Relaxed structures: GeSe

In GeSe, every Se atom was replaced by S or Te. Each began in the structure of GeSe, and the atoms and the lattice relaxed within its symmetry.

GeS (Fm-3m), unstable to distortion according to a learned potential, relaxed in SCAN (VASP):
{"group": "Fm-3m", "cell": {"a": 5.394}, "sites": [["Ge", "4a", 0, 0, 0], ["S", "4b", 0, 0, 0.5]]}

GeTe (Fm-3m), unstable to distortion according to a learned potential, relaxed in SCAN (VASP):
{"group": "Fm-3m", "cell": {"a": 5.943}, "sites": [["Ge", "4a", 0, 0, 0], ["Te", "4b", 0, 0, 0.5]]}

GeS (Fm-3m), held on the lattice of GeSe, relaxed in LDA (Quantum ESPRESSO):
{"group": "Fm-3m", "cell": {"a": 5.515}, "sites": [["Ge", "4a", 0, 0, 0], ["S", "4b", 0, 0, 0.5]]}

GeS (Fm-3m), held on the lattice of GeSe, relaxed in SCAN (VASP):
{"group": "Fm-3m", "cell": {"a": 5.614}, "sites": [["Ge", "4a", 0, 0, 0], ["S", "4b", 0, 0, 0.5]]}
